Trigonal HfMo2S8 from first principles

This crystal was derived from ZrMo2O8 (P-3m1) by replacing O by S, then replacing Zr by Hf.

How was it computed?
We optimised the atoms and lattice with plane-wave r2SCAN+D3(BJ) in VASP, keeping the symmetry. We then ran the hybrid HSE06+D3(BJ) (VASP) and LDA+SOC (GPAW) on the result. For comparison we relaxed it with rev-vdW-DF2 (VASP).

Computing times, on virtual CPUs of a shared AMD EPYC server
Method | k-points | One run
r2SCAN+D3(BJ) (VASP) | 6×6×6 | not given
r2SCAN+D3(BJ) (GPAW) | 6×6×6 | 14 min on 8 CPUs
rev-vdW-DF2 (VASP) | 6×6×6 | not given
LDA+SOC (GPAW) | 6×6×6 | 5.5 min on 2 CPUs
GLLB-SC (GPAW) | 6×6×6 | 3.7 min on 2 CPUs
TASK (GPAW) | 6×6×6 | 2.6 min on 6 CPUs
DD-RSH-CAM (VASP) | 3×3×3 | not given
HSE06+D3(BJ) (VASP) | 3×3×3 | not given
One run is the wall time to compute the 11-atom cell from scratch, at fixed geometry with those k-points, plus any analysis of its bands, orbitals and charges, which differs between methods. One run of DD-RSH-CAM (VASP) leaves out the run for its permittivity.

A machine-learned potential finds that this structure, once disturbed, distorts and gains at least 37 meV per atom. The formation energy's elemental references include the S8 molecule.

What does the calculation predict?
Property | Method and value
Band gap (eV) | r2SCAN+D3(BJ) gives 0.78, HSE06+D3(BJ) gives 1.13, rev-vdW-DF2 gives 0.60, LDA+SOC gives 0.52
Formation energy (eV/atom) | r2SCAN+D3(BJ) gives −0.662, rev-vdW-DF2 gives −0.590
Volume per atom (Å³) | r2SCAN+D3(BJ) gives 24.88, rev-vdW-DF2 gives 24.72
Harmonic-mean electron mass (m_e) | r2SCAN+D3(BJ) gives 0.755, rev-vdW-DF2 gives 0.827
Harmonic-mean hole mass (m_e) | r2SCAN+D3(BJ) gives 0.70, rev-vdW-DF2 gives 0.66

In r2SCAN+D3(BJ) the gap is indirect; the valence edge is mainly S p; the conduction edge is mainly Mo d.

Where are the atoms?
{"space_group": "P-3m1 (No. 164)", "abc_angstrom": [7.17, 7.17, 6.146], "angles": [90, 90, 120], "sites": [["S", "2d", 0.6667, 0.3333, 0.3231], ["S", "6i", 0.1616, 0.3232, 0.2416], ["Hf", "1a", 0, 0, 0], ["Mo", "2d", 0.3333, 0.6667, 0.3346]]}

Hf has 6 S at 2.50 Å; Mo has 4 S at 2.10 to 2.21 Å.